Relaxed structures: Hf2S

One point defect at a time was put into Hf2S: S vacancy; Hf vacancy. The perfect cell has 24 atoms. Its lattice was held, and the atoms relaxed.

Hf2S (P63/mmc), relaxed in PBE (GPAW):
{"group": "P6_3/mmc", "cell": {"a": 3.387, "c": 11.808}, "sites": [["Hf", "4f", "1/3", "2/3", 0.6002], ["S", "2b", 0, 0, 0.25]]}

A neutral S vacancy in Hf2S (P63/mmc), 24-atom cell, relaxed in PBE (GPAW):
{"group": "P-6m2", "cell": {"a": 6.775, "c": 11.808}, "sites": [["Hf", "2h", "1/3", "2/3", 0.3505], ["Hf", "2i", "2/3", "1/3", 0.1556], ["Hf", "6n", 0.1666, 0.3333, 0.1505], ["Hf", "6n", 0.3208, 0.1604, 0.3537], ["S", "1a", 0, 0, 0], ["S", "3j", 0.5014, 0.0029, 0], ["S", "3k", 0.0003, 0.5002, 0.5]]}

A neutral Hf vacancy in Hf2S (P63/mmc), 24-atom cell, relaxed in PBE (GPAW):
{"group": "P3m1", "cell": {"a": 6.775, "c": 11.808}, "sites": [["Hf", "1b", "1/3", "2/3", 0.6025], ["Hf", "1c", "2/3", "1/3", 0.1017], ["Hf", "1c", "2/3", "1/3", 0.3998], ["Hf", "3d", 0.1659, 0.3319, 0.3999], ["Hf", "3d", 0.171, 0.342, 0.0986], ["Hf", "3d", 0.3367, 0.1684, 0.602], ["Hf", "3d", 0.3432, 0.1716, 0.8997], ["S", "1a", 0, 0, 0.2457], ["S", "1a", 0, 0, 0.7533], ["S", "3d", 0.0006, 0.5003, 0.251], ["S", "3d", 0.0025, 0.5013, 0.748]]}
